Relaxed structures from a DFT study of Er on La's site in La2O3 (P-3m1)

They can include metastable forms and reference structures, such as a clean host or a free molecule. Learned potentials proposed many of the starting structures, and made any amorphous part.

A periodic cell (ErLa23O36), relaxed in r2SCAN:
60
Lattice="7.8705 0 -6.1266 -3.9353 6.8161 -6.1266 3.9353 6.8161 6.1266" pbc="T T T"
O 3.934 9.085 -8.357
O 1.962 5.708 -8.308
O 5.902 5.689 -8.303
La 3.926 4.553 -7.637
La 1.981 7.973 -7.633
La 5.877 7.953 -7.632
O 3.938 6.84 -6.153
O 1.992 10.205 -6.153
O 5.877 10.211 -6.15
O 7.855 0.082 -6.13
O 1.979 3.438 -6.146
O 5.983 3.38 -6.129
O -0.026 6.831 -6.091
O 7.873 6.784 -6.089
La 3.966 2.264 -4.621
La -1.98 5.708 -4.616
La 1.962 5.672 -4.612
La 5.941 5.653 -4.621
La -0.039 9.07 -4.62
La 3.937 9.089 -4.601
La 7.88 9.086 -4.612
La 5.912 12.539 -4.623
Er 7.867 2.267 -4.489
O 6.007 1.203 -3.978
O 7.881 4.415 -3.982
O -0.012 4.549 -3.971
O 3.955 4.546 -3.967
O 5.909 7.941 -3.951
O -2.08 8.008 -3.981
O 1.96 7.952 -3.953
O 3.943 11.368 -3.951
O 7.861 11.374 -3.965
O 0.001 2.274 -2.227
O 3.946 2.265 -2.181
O 1.974 5.67 -2.167
O 5.931 5.673 -2.18
O 9.829 5.675 -2.179
O -0.019 9.07 -2.178
O 3.936 9.085 -2.156
O 7.882 9.098 -2.165
O 1.957 12.5 -2.163
La 1.941 1.162 -1.479
La -0.002 4.51 -1.479
La 3.948 4.542 -1.509
La 7.884 4.517 -1.508
La 1.961 7.941 -1.507
La 5.918 7.955 -1.505
La 9.874 7.966 -1.477
La -0.008 11.351 -1.508
La 3.937 11.368 -1.508
O 1.92 3.363 -0.015
O 3.954 6.793 -0.016
O 7.897 6.828 0.037
O 1.939 10.224 -0.019
La 1.95 5.656 1.51
La 5.904 5.684 1.514
La 3.938 9.09 1.493
O 3.932 4.526 2.163
O 1.971 7.941 2.155
O 5.913 7.957 2.155

A periodic cell (ErLa23O36, charge +2), relaxed in r2SCAN:
60
Lattice="7.8705 0 -6.1266 -3.9353 6.8161 -6.1266 3.9353 6.8161 6.1266" pbc="T T T"
O 1.891 5.749 -8.394
O 5.896 5.682 -8.367
O 3.922 9.069 -8.43
La 3.905 4.589 -7.697
La 5.86 7.904 -7.634
La 2.038 7.942 -7.503
O 5.803 3.58 -6.237
O 3.907 6.839 -6.195
O 1.959 10.131 -6.158
O 2.069 3.449 -6.061
O 7.849 6.771 -6.112
O 0.06 6.888 -6.118
O 5.79 10.216 -6.088
O 7.328 0.552 -5.652
La 3.941 2.338 -4.755
O 6.339 1.108 -4.638
La 1.988 5.632 -4.551
La 5.947 5.648 -4.63
La -1.927 5.659 -4.596
La 0.033 9.034 -4.582
La 7.85 9.069 -4.637
La 5.756 12.344 -4.64
Er 8.171 2.413 -4.502
La 3.918 9.061 -4.535
O 7.841 11.397 -4.083
O -0.019 4.536 -3.958
O 7.939 4.505 -3.969
O 5.887 7.928 -3.954
O -1.988 7.958 -3.973
O 3.964 4.544 -3.939
O 1.99 7.899 -3.881
O 3.798 11.332 -3.868
O 4.113 2.205 -2.349
O 0.019 2.228 -2.176
O 5.928 5.652 -2.174
O 7.828 9.119 -2.195
O 1.992 5.596 -2.093
O 9.89 5.72 -2.079
O -0.014 9.028 -2.124
O 3.945 9.091 -2.078
O 1.843 12.603 -1.98
La 2.103 1.261 -1.578
La -0.041 4.511 -1.47
La 4.014 4.51 -1.533
La 7.88 4.524 -1.517
La 1.977 7.891 -1.46
La 5.904 7.923 -1.517
La 9.792 8.038 -1.532
La -0.015 11.234 -1.523
La 3.872 11.388 -1.47
O 7.795 6.767 0.046
O 1.961 10.23 -0.016
O 1.902 3.251 0.092
O 3.974 6.753 0.052
La 2.003 5.696 1.539
La 5.849 5.732 1.54
La 3.94 9.082 1.508
O 1.953 7.962 2.146
O 5.948 8.005 2.15
O 3.937 4.493 2.217

A periodic cell (ErLa23O36, charge -2), relaxed in r2SCAN:
60
Lattice="7.8705 0 -6.1266 -3.9353 6.8161 -6.1266 3.9353 6.8161 6.1266" pbc="T T T"
O 3.927 9.102 -8.369
O 1.948 5.735 -8.337
O 5.906 5.721 -8.267
La 1.986 8.002 -7.653
La 3.926 4.622 -7.615
La 5.864 7.996 -7.596
O 3.86 6.918 -6.198
O 5.873 10.222 -6.153
O 5.97 3.383 -6.146
O 1.981 3.539 -6.09
O -0.03 6.842 -6.085
O 7.865 6.819 -6.079
O 1.903 10.175 -6.103
La 3.987 2.309 -4.639
La -1.976 5.712 -4.587
La 1.965 5.687 -4.579
La -0.04 9.081 -4.591
La 3.89 9.132 -4.624
La 5.919 12.53 -4.646
Er 7.884 2.214 -4.51
La 6.033 5.692 -4.538
La 7.858 8.994 -4.537
O 6.005 1.196 -4.008
O 7.912 4.316 -4.042
O 3.942 4.567 -3.964
O 5.777 7.995 -3.987
O 3.927 11.401 -3.978
O 7.868 11.385 -3.968
O -0.009 4.58 -3.932
O -2.06 8.003 -3.939
O 1.949 7.96 -3.911
O 0.007 2.276 -2.23
O 3.936 2.257 -2.211
O 1.968 12.509 -2.192
O 5.811 5.585 -2.116
O 9.982 5.64 -2.122
O 1.944 5.674 -2.121
O 0 9.061 -2.143
O 3.946 9.114 -2.15
O 7.853 9.236 -2.114
La 7.913 4.626 -1.579
La 5.984 7.887 -1.574
La 9.792 7.948 -1.557
La 1.928 1.163 -1.5
La 3.893 4.52 -1.481
La 2.001 7.947 -1.474
La 0.049 11.322 -1.479
La 3.941 11.379 -1.527
La -0.029 4.486 -1.444
O 0.049 0.072 0.05
O 1.903 3.274 -0.049
O 3.953 6.808 -0.011
O 7.911 6.832 -0.002
O 2.021 10.264 -0.046
La 5.866 5.701 1.492
La 3.986 9.133 1.468
La 1.887 5.731 1.587
O 2.076 8.031 2.115
O 5.941 7.972 2.113
O 3.933 4.522 2.166

A periodic cell (ErLa23O36, charge -1, atomic moments summing to 0.5 μB), relaxed in r2SCAN:
60
Lattice="7.8705 0 -6.1266 -3.9353 6.8161 -6.1266 3.9353 6.8161 6.1266" pbc="T T T"
O 3.933 9.086 -8.361
O 1.959 5.708 -8.322
O 5.907 5.695 -8.291
La 3.931 4.582 -7.628
La 1.989 7.977 -7.632
La 5.875 7.965 -7.614
O 3.903 6.878 -6.181
O 5.87 10.202 -6.154
O 5.99 3.361 -6.138
O 1.992 3.476 -6.12
O -0.026 6.829 -6.082
O 7.877 6.797 -6.103
O 1.961 10.185 -6.131
La 3.983 2.281 -4.63
La -1.976 5.699 -4.606
La 1.972 5.673 -4.603
La 6.016 5.672 -4.566
La 7.877 9.012 -4.565
La -0.031 9.071 -4.612
La 3.909 9.101 -4.614
La 5.916 12.525 -4.633
Er 7.874 2.218 -4.502
O 6.006 1.184 -3.986
O 7.904 4.335 -4.015
O -0.005 4.559 -3.955
O 3.963 4.553 -3.976
O -2.063 7.996 -3.964
O 5.831 7.969 -3.965
O 3.94 11.375 -3.961
O 7.865 11.362 -3.977
O 1.955 7.946 -3.931
O 0.011 2.269 -2.229
O 3.951 2.257 -2.2
O 1.964 5.665 -2.155
O -0.005 9.057 -2.167
O 1.969 12.499 -2.177
O 5.859 5.609 -2.147
O 9.932 5.637 -2.145
O 3.951 9.089 -2.146
O 7.871 9.171 -2.142
La 7.905 4.573 -1.557
La 1.944 1.16 -1.489
La -0.009 4.491 -1.462
La 3.919 4.521 -1.492
La 1.986 7.936 -1.492
La 5.959 7.9 -1.546
La 9.836 7.948 -1.524
La 0.039 11.321 -1.491
La 3.939 11.362 -1.515
O 0.015 0.086 0.016
O 1.931 3.319 -0.047
O 3.957 6.79 -0.009
O 7.914 6.817 0.018
O 1.984 10.231 -0.033
La 5.893 5.686 1.503
La 3.979 9.105 1.477
La 1.91 5.691 1.562
O 2.051 7.986 2.137
O 5.937 7.957 2.135
O 3.935 4.521 2.162

A periodic cell (ErLa23O36), relaxed in r2SCAN:
60
Lattice="7.8705 0 -6.1266 -3.9353 6.8161 -6.1266 3.9353 6.8161 6.1266" pbc="T T T"
O 1.971 5.695 -8.283
O 5.918 5.671 -8.283
O 3.951 9.067 -8.338
La 3.942 4.55 -7.616
La 5.884 7.937 -7.6
La 1.996 7.967 -7.6
O 7.87 0.172 -6.058
O 2.008 3.437 -6.114
O 5.991 3.367 -6.112
O -0.013 6.83 -6.052
O 3.951 6.838 -6.131
O 7.889 6.757 -6.051
O 2.02 10.187 -6.137
O 5.88 10.171 -6.143
La 3.976 2.258 -4.581
La 5.965 5.631 -4.591
La -1.962 5.705 -4.589
La 1.981 5.668 -4.588
La -0.021 9.047 -4.592
La 3.956 9.079 -4.569
La 7.895 9.066 -4.584
La 5.913 12.549 -4.592
Er 7.899 2.231 -4.484
O 7.904 4.399 -3.951
O 0.005 4.543 -3.951
O 7.867 11.367 -3.962
O 6.013 1.2 -3.942
O 3.97 4.543 -3.935
O 1.981 7.941 -3.916
O 5.925 7.923 -3.922
O -2.045 7.989 -3.936
O 3.956 11.362 -3.917
O 0.015 2.269 -2.214
O 3.958 2.269 -2.144
O 1.985 5.65 -2.135
O 5.96 5.66 -2.15
O 9.865 5.663 -2.133
O 0.002 9.049 -2.146
O 3.958 9.076 -2.118
O 7.899 9.094 -2.142
O 1.959 12.492 -2.12
La 3.973 4.545 -1.483
La 7.912 4.494 -1.476
La 1.984 7.925 -1.473
La 5.938 7.939 -1.48
La 9.898 7.964 -1.452
La 0.016 11.309 -1.484
La 3.943 11.359 -1.476
La 1.951 1.165 -1.443
La 0.003 4.491 -1.448
O 1.924 3.33 0.021
O 3.981 6.773 0.011
O 1.947 10.192 0.002
O 7.919 6.84 0.078
La 1.965 5.637 1.547
La 5.926 5.685 1.544
La 3.952 9.081 1.518
O 3.955 4.508 2.192
O 1.986 7.923 2.177
O 5.925 7.95 2.185

A periodic cell (ErLa23O36), relaxed in r2SCAN:
60
Lattice="7.8705 0 -6.1266 -3.9353 6.8161 -6.1266 3.9353 6.8161 6.1266" pbc="T T T"
O 3.952 9.067 -8.363
O 1.94 5.714 -8.321
O 5.893 5.669 -8.32
La 3.923 4.535 -7.648
La 5.874 7.926 -7.623
La 1.991 7.978 -7.646
O 1.981 3.431 -6.152
O 5.882 3.413 -6.205
O 3.931 6.833 -6.165
O 2.018 10.194 -6.182
O 5.876 10.196 -6.175
O 7.864 0.13 -6.114
O -0.056 6.805 -6.07
O 7.849 6.753 -6.09
La 3.955 2.26 -4.614
La 5.934 5.644 -4.628
La -1.986 5.687 -4.624
La 1.953 5.652 -4.614
La -0.049 9.027 -4.627
La 3.927 9.073 -4.612
La 7.864 9.074 -4.63
La 5.9 12.55 -4.626
Er 7.931 2.239 -4.516
O 6.006 1.218 -3.996
O 7.859 4.399 -3.988
O -0.016 4.528 -3.978
O 3.946 4.542 -3.952
O 5.892 7.929 -3.962
O -2.056 7.969 -3.95
O 3.936 11.36 -3.964
O 7.84 11.363 -3.989
O 1.956 7.927 -3.95
O -0.029 2.255 -2.249
O 3.929 2.266 -2.158
O 5.929 5.665 -2.182
O 9.831 5.657 -2.189
O -0.015 9.05 -2.186
O 3.926 9.078 -2.161
O 7.863 9.08 -2.197
O 1.937 12.477 -2.176
O 1.963 5.633 -2.143
La 1.907 1.144 -1.484
La -0.04 4.484 -1.485
La 3.972 4.548 -1.518
La 7.882 4.49 -1.513
La 1.962 7.922 -1.506
La 5.908 7.945 -1.513
La 9.848 7.955 -1.495
La -0.014 11.315 -1.525
La 3.927 11.362 -1.522
O 3.956 6.778 -0.032
O 7.9 6.84 0.031
O 1.926 10.202 -0.027
O 1.786 3.241 0.056
La 1.922 5.631 1.504
La 5.897 5.679 1.505
La 3.923 9.069 1.48
O 3.918 4.497 2.127
O 1.953 7.913 2.132
O 5.903 7.946 2.142

A periodic cell (ErLa23O36, charge -1, atomic moments summing to 0.5 μB), relaxed in r2SCAN:
60
Lattice="7.8705 0 -6.1266 -3.9353 6.8161 -6.1266 3.9353 6.8161 6.1266" pbc="T T T"
O 3.874 9.087 -8.368
O 1.914 5.694 -8.328
O 5.866 5.678 -8.274
La 3.864 4.592 -7.646
La 1.943 7.974 -7.647
La 5.816 7.968 -7.639
O 3.844 6.884 -6.208
O 5.828 10.196 -6.173
O 7.836 0.054 -6.131
O 6.095 3.265 -6.074
O 1.938 3.471 -6.141
O -0.077 6.834 -6.104
O 7.86 6.782 -6.1
La 3.956 2.262 -4.646
La -2.015 5.704 -4.605
La 1.934 5.673 -4.614
La 5.991 5.665 -4.578
La 7.85 9.015 -4.568
La -0.086 9.067 -4.616
La 3.871 9.091 -4.627
La 5.868 12.507 -4.645
Er 7.782 2.236 -4.529
O 5.957 1.152 -3.982
O 7.886 4.347 -4.008
O 3.935 4.543 -4.029
O -0.045 4.559 -3.975
O -2.129 7.994 -3.988
O 5.804 7.966 -3.983
O 3.893 11.359 -3.975
O 7.826 11.362 -3.978
O 1.911 7.947 -3.949
O -0.004 2.264 -2.253
O 3.909 2.253 -2.228
O 5.832 5.614 -2.166
O 9.891 5.636 -2.155
O 1.935 5.66 -2.183
O -0.054 9.042 -2.174
O 3.909 9.075 -2.161
O 1.929 12.493 -2.19
O 7.857 9.174 -2.123
La 7.873 4.562 -1.562
La 5.925 7.907 -1.559
La 1.915 1.148 -1.509
La -0.025 4.48 -1.481
La 3.886 4.515 -1.519
La 1.939 7.928 -1.508
La 9.833 7.94 -1.529
La -0.004 11.316 -1.501
La 3.89 11.349 -1.528
O 1.93 3.342 -0.088
O 1.94 10.225 -0.055
O 5.83 3.369 -0.009
O 3.925 6.779 -0.019
O 7.879 6.807 0.005
La 1.897 5.69 1.549
La 5.846 5.676 1.49
La 3.945 9.099 1.462
O 2.015 7.987 2.129
O 5.908 7.951 2.111
O 3.901 4.509 2.163

A periodic cell (ErLa23O36, charge -1, atomic moments summing to 0.5 μB), relaxed in r2SCAN:
60
Lattice="7.8705 0 -6.1266 -3.9353 6.8161 -6.1266 3.9353 6.8161 6.1266" pbc="T T T"
O 2.052 5.648 -8.251
O 5.922 5.657 -8.287
O 3.947 9.061 -8.329
La 3.953 4.533 -7.609
La 5.87 7.934 -7.621
La 1.95 7.954 -7.647
O 5.884 10.117 -6.171
O 7.877 0.196 -6.072
O 6.134 3.322 -6.079
O 1.996 3.426 -6.123
O 7.912 6.749 -6.053
O -0.017 6.831 -6.082
O 3.982 6.801 -6.117
O 2.019 10.19 -6.139
La 1.99 5.641 -4.603
La 5.983 5.627 -4.579
La -1.983 5.713 -4.599
La 3.954 9.034 -4.588
La -0.019 9.054 -4.607
La 7.895 9.072 -4.575
La 3.972 2.201 -4.539
Er 7.891 2.263 -4.518
La 5.865 12.578 -4.544
O 3.991 4.54 -3.959
O -0.008 4.556 -3.985
O -2.045 7.994 -3.959
O 7.862 11.368 -3.969
O 6.061 1.227 -3.949
O 7.918 4.416 -3.924
O 1.975 7.921 -3.943
O 5.938 7.915 -3.91
O 3.964 11.268 -3.946
O 0.022 2.277 -2.236
O 1.995 5.652 -2.166
O -0.004 9.03 -2.169
O 3.941 2.353 -2.119
O 5.966 5.672 -2.146
O 9.858 5.658 -2.115
O 3.95 9.075 -2.121
O 7.916 9.091 -2.122
O 1.893 12.446 -2.101
La 1.98 1.135 -1.5
La 0.031 4.486 -1.472
La 7.899 4.476 -1.469
La 3.985 4.575 -1.475
La 1.985 7.924 -1.495
La 5.938 7.954 -1.471
La -0.013 11.282 -1.483
La 3.952 11.408 -1.521
La 9.928 7.959 -1.443
O 1.915 3.369 0.026
O 3.944 6.795 -0.014
O 1.903 10.175 0.018
O 7.902 6.828 0.065
La 3.924 9.096 1.491
La 1.973 5.641 1.558
La 5.966 5.699 1.587
O 3.953 4.504 2.18
O 1.978 7.922 2.188
O 5.854 7.983 2.154

A periodic cell (ErLa23O36, charge -2), relaxed in r2SCAN:
60
Lattice="7.8705 0 -6.1266 -3.9353 6.8161 -6.1266 3.9353 6.8161 6.1266" pbc="T T T"
O 1.927 5.689 -8.256
O 3.927 9.08 -8.346
O 5.791 5.565 -8.217
La 5.943 7.878 -7.704
La 3.848 4.528 -7.6
La 2.004 7.966 -7.574
O 7.755 0.185 -6.124
O -0.022 6.837 -6.081
O 3.93 6.841 -6.143
O 5.859 10.295 -6.083
O 5.984 3.267 -6.014
La 3.962 2.265 -4.594
La 5.927 5.638 -4.647
La 3.995 9.117 -4.611
La 7.898 9.111 -4.63
La 5.89 12.526 -4.589
Er 7.74 2.262 -4.5
La -1.878 5.751 -4.523
La 1.894 5.757 -4.549
La -0.076 8.981 -4.524
O 0.021 4.426 -4.017
O 7.883 4.413 -4.005
O 3.954 4.539 -3.986
O 5.943 7.932 -3.981
O -2.203 8.06 -4.039
O 2.051 8.06 -3.998
O 7.851 11.385 -3.961
O 5.957 1.165 -3.893
O 3.932 11.38 -3.888
O 0.001 2.289 -2.224
O 3.96 2.255 -2.152
O 2.112 5.64 -2.15
O 5.961 5.675 -2.225
O 9.821 5.691 -2.186
O 7.879 9.087 -2.184
O 3.94 9.063 -2.141
O -0.064 9.232 -2.097
O 1.953 12.535 -2.103
La 0.045 4.619 -1.559
La 1.85 7.924 -1.58
La 4.002 4.515 -1.478
La 7.888 4.5 -1.515
La 5.91 7.942 -1.522
La 9.886 7.986 -1.48
La 3.898 11.336 -1.461
La -0.006 11.419 -1.454
La 1.936 1.206 -1.434
O 2.012 3.425 -0.073
O 6.012 3.439 -0.059
O 5.905 10.155 -0.056
O 4.039 6.733 0.046
O 0.019 6.774 0.002
O 1.946 10.213 -0.009
O 7.89 6.833 0.062
La 1.972 5.619 1.501
La 5.904 5.687 1.549
La 3.937 9.03 1.476
O 1.964 7.918 2.129
O 3.948 4.536 2.205
O 5.924 7.952 2.208

A periodic cell (ErLa23O36, charge -2), relaxed in r2SCAN:
60
Lattice="7.8705 0 -6.1266 -3.9353 6.8161 -6.1266 3.9353 6.8161 6.1266" pbc="T T T"
O 3.958 9.125 -8.399
O 5.787 5.594 -8.285
O 1.931 5.739 -8.306
La 5.941 7.887 -7.742
La 3.864 4.539 -7.644
La 2.031 8.003 -7.643
O 3.945 6.869 -6.192
O 5.901 3.379 -6.131
O -0.027 6.824 -6.11
O 5.873 10.349 -6.123
La 5.906 5.683 -4.686
La 3.983 9.145 -4.654
La 7.89 9.137 -4.677
La 3.967 2.293 -4.616
Er 7.846 2.341 -4.561
La -1.894 5.731 -4.576
La 1.878 5.754 -4.563
La -0.08 8.969 -4.572
La 5.914 12.564 -4.626
O -2.196 8.026 -4.053
O 5.999 1.236 -3.984
O 0.021 4.424 -4.05
O 7.848 4.468 -4.029
O 3.946 4.564 -3.989
O 5.925 7.97 -4.022
O 2.054 8.062 -4.032
O 7.843 11.397 -3.998
O 3.945 11.412 -3.943
O -0.027 2.273 -2.284
O 9.824 5.709 -2.265
O 5.944 5.706 -2.247
O 3.93 9.098 -2.176
O 7.875 9.1 -2.242
O 1.957 12.54 -2.178
O 3.956 2.287 -2.147
O 2.088 5.616 -2.118
O -0.055 9.234 -2.149
La 7.897 4.536 -1.558
La -0.005 4.589 -1.586
La 1.854 7.931 -1.613
La 5.907 7.978 -1.565
La 1.906 1.204 -1.484
La 4.028 4.561 -1.528
La 9.86 7.99 -1.544
La -0.007 11.435 -1.526
La 3.912 11.374 -1.514
O 6.048 3.462 -0.12
O 11.723 6.928 -0.112
O 5.92 10.185 -0.099
O 1.754 3.306 0.019
O -0.022 6.79 -0.04
O 4.049 6.771 -0.01
O 7.912 6.867 0.001
O 1.932 10.244 -0.038
La 1.946 5.633 1.443
La 3.928 9.037 1.423
La 5.901 5.704 1.506
O 3.934 4.538 2.097
O 1.949 7.923 2.063
O 5.931 7.972 2.153

A periodic cell (ErLa47O72), relaxed in r2SCAN:
120
Lattice="-11.8058 -6.8161 0 0 -13.6322 0 -7.8705 0 12.2532" pbc="T T T"
O -5.907 -17.035 0.005
O -11.803 -13.66 0.039
O -7.87 -13.634 0.007
O -3.913 -13.618 0.038
O -0.003 -13.555 0.006
O -1.901 -10.262 0.004
O -9.84 -10.226 0.006
O -5.903 -10.223 0.008
O -7.894 -6.804 0.036
O -3.938 -6.822 0.002
O -1.962 -3.409 0.003
La -9.86 -14.797 1.512
La -5.904 -14.77 1.512
La -11.806 -11.36 1.51
La -7.87 -11.361 1.52
La -3.901 -11.366 1.512
La -5.902 -7.953 1.509
La -1.945 -7.983 1.51
La -9.852 -7.919 1.509
La -7.906 -4.547 1.512
La -3.936 -4.545 1.517
La -1.953 -1.105 1.512
Er -11.809 -18.179 1.655
O -11.805 -16.031 2.147
O -1.861 -12.436 2.149
O -9.947 -5.617 2.147
O -7.881 -15.91 2.164
O -9.84 -12.51 2.173
O -5.891 -12.492 2.174
O -11.804 -9.076 2.162
O -7.881 -9.081 2.172
O -3.924 -9.096 2.162
O -5.915 -5.676 2.169
O -1.966 -5.694 2.168
O -3.925 -2.265 2.17
O -11.807 -18.177 3.912
O -13.755 -14.78 3.944
O -9.858 -14.779 3.947
O -3.916 -11.372 3.947
O -13.773 -7.934 3.946
O -9.838 -7.929 3.944
O -7.89 -4.553 3.946
O -5.908 -14.771 3.955
O -11.808 -11.354 3.954
O -7.872 -11.36 3.966
O -5.897 -7.954 3.954
O -3.935 -4.545 3.958
La -13.756 -19.306 4.621
La -11.807 -15.925 4.619
La -7.875 -15.905 4.616
La -13.772 -12.502 4.614
La -9.843 -12.502 4.616
La -5.896 -12.496 4.618
La -11.804 -9.085 4.614
La -7.874 -9.081 4.615
La -3.932 -9.091 4.614
La -9.856 -5.668 4.62
La -5.908 -5.678 4.614
La -3.932 -2.27 4.616
O -9.857 -17.053 6.115
O -13.753 -17.049 6.116
O -15.726 -13.64 6.12
O -11.809 -13.631 6.129
O -7.88 -13.648 6.119
O -13.773 -10.209 6.122
O -9.848 -10.207 6.117
O -5.885 -10.223 6.118
O -15.741 -6.819 6.13
O -11.807 -6.796 6.115
O -7.868 -6.815 6.129
O -5.917 -3.416 6.121
La -13.766 -14.761 7.647
La -15.741 -11.36 7.635
La -11.797 -11.357 7.648
La -7.871 -11.359 7.63
La -13.784 -7.95 7.645
La -5.904 -7.96 7.649
La -7.867 -4.556 7.644
La -5.909 -1.13 7.648
La -15.751 -18.183 7.655
La -9.84 -14.755 7.654
La -9.826 -7.958 7.653
La -11.805 -4.544 7.655
O -15.73 -15.904 8.303
O -11.802 -15.902 8.308
O -13.771 -12.488 8.302
O -9.839 -12.491 8.291
O -5.906 -12.499 8.291
O -15.75 -9.09 8.301
O -11.811 -9.079 8.302
O -7.866 -9.089 8.292
O -13.776 -5.679 8.307
O -9.838 -5.685 8.307
O -5.896 -5.686 8.301
O -7.876 -2.283 8.301
O -7.869 -11.358 10.04
O -15.749 -18.173 10.103
O -17.704 -14.776 10.1
O -13.765 -14.759 10.1
O -9.83 -14.763 10.103
O -15.741 -11.361 10.09
O -11.8 -11.351 10.101
O -17.721 -7.952 10.101
O -9.836 -7.963 10.103
O -13.786 -7.95 10.098
O -7.867 -4.557 10.097
O -11.805 -4.544 10.1
La -11.815 -9.081 10.75
La -7.872 -2.285 10.749
La -17.745 -19.292 10.783
La -15.734 -15.901 10.755
La -11.794 -15.9 10.757
La -17.702 -12.509 10.753
La -13.765 -12.484 10.753
La -9.801 -12.473 10.782
La -15.757 -9.088 10.752
La -7.866 -9.128 10.782
La -13.783 -5.671 10.756
La -9.84 -5.694 10.756
O -17.762 -17.075 12.251

A periodic cell (ErLa47O72, charge +2), relaxed in r2SCAN:
120
Lattice="-11.8058 -6.8161 0 0 -13.6322 0 -7.8705 0 12.2532" pbc="T T T"
O -11.806 -13.606 0.005
O -9.837 -10.193 0.011
O -7.903 -6.786 0.026
O -9.989 -17.107 0.134
O -3.904 -13.558 0.137
O -5.837 -10.256 0.097
O -2.07 -10.161 0.056
O -1.955 -3.343 0.069
O -0.878 -12.866 0.712
La -4.033 -11.279 1.415
La -2.026 -1.305 1.445
La -9.834 -14.712 1.532
La -5.901 -14.725 1.52
La -11.806 -11.353 1.538
La -7.883 -11.334 1.541
La -1.968 -7.971 1.516
La -5.914 -7.927 1.529
La -3.948 -4.574 1.526
La -7.857 -4.52 1.522
Er -11.519 -17.956 1.561
La -9.813 -7.928 1.566
O -11.771 -15.897 2.164
O -7.88 -15.877 2.162
O -9.844 -12.465 2.208
O -5.925 -12.457 2.185
O -11.8 -9.077 2.183
O -7.874 -9.065 2.196
O -3.968 -9.059 2.191
O -5.918 -5.665 2.19
O -1.97 -5.674 2.172
O -9.873 -5.591 2.169
O -3.971 -2.303 2.175
O -11.967 -18.213 3.737
O -3.771 -11.438 3.794
O -13.806 -7.785 3.82
O -13.774 -14.77 3.954
O -9.845 -14.745 3.981
O -5.904 -14.737 3.956
O -11.822 -11.325 3.999
O -7.866 -11.338 4.001
O -9.842 -7.904 3.959
O -5.906 -7.942 3.984
O -7.891 -4.516 3.975
O -3.942 -4.53 3.981
La -11.817 -15.918 4.608
La -7.867 -15.869 4.615
La -13.791 -12.498 4.607
La -9.843 -12.469 4.642
La -5.854 -12.462 4.602
La -7.882 -9.059 4.64
La -3.931 -9.108 4.599
La -11.843 -9.025 4.6
La -5.918 -5.668 4.632
La -9.897 -5.627 4.6
La -3.927 -2.238 4.615
La -13.758 -19.294 4.87
O -15.737 -20.408 6.129
O -13.756 -17.058 6.112
O -9.98 -17.085 6.08
O -11.836 -13.651 6.15
O -15.728 -13.648 6.133
O -5.8 -10.251 6.102
O -9.853 -10.161 6.128
O -13.789 -10.082 6.105
O -7.893 -6.785 6.145
O -11.829 -6.743 6.085
O -5.894 -3.37 6.136
O -7.844 -13.627 6.15
La -13.767 -14.709 7.624
La -9.874 -14.727 7.644
La -7.875 -11.356 7.632
La -15.773 -11.314 7.634
La -11.818 -11.301 7.615
La -9.817 -7.951 7.631
La -5.876 -7.937 7.642
La -7.879 -4.569 7.63
La -5.954 -1.112 7.636
La -15.751 -18.131 7.685
La -13.812 -7.948 7.698
La -11.791 -4.513 7.705
O -15.711 -15.863 8.333
O -11.813 -15.877 8.339
O -9.861 -12.462 8.257
O -5.899 -12.469 8.32
O -13.794 -12.436 8.27
O -7.844 -9.085 8.279
O -15.797 -9.048 8.335
O -11.818 -9.039 8.302
O -13.777 -5.659 8.315
O -9.842 -5.68 8.322
O -5.904 -5.671 8.302
O -7.921 -2.286 8.282
O -15.746 -18.124 10.125
O -17.704 -14.774 10.117
O -13.755 -14.705 10.106
O -9.842 -14.731 10.137
O -15.758 -11.315 10.096
O -11.828 -11.326 10.072
O -7.885 -11.345 10.087
O -9.821 -7.952 10.083
O -17.782 -7.912 10.126
O -13.811 -7.946 10.132
O -11.789 -4.52 10.135
O -7.879 -4.547 10.088
La -17.685 -19.255 10.736
La -11.825 -15.892 10.746
La -13.812 -12.442 10.722
La -9.874 -12.43 10.738
La -11.801 -9.043 10.743
La -7.894 -2.321 10.706
La -15.691 -15.842 10.761
La -17.708 -12.488 10.758
La -7.871 -9.075 10.75
La -15.813 -9.048 10.767
La -13.772 -5.657 10.77
La -9.83 -5.707 10.766
O -13.789 -17.016 12.24
O -19.536 -6.853 12.235
O -11.814 -6.805 12.249
O -15.752 -13.603 12.252
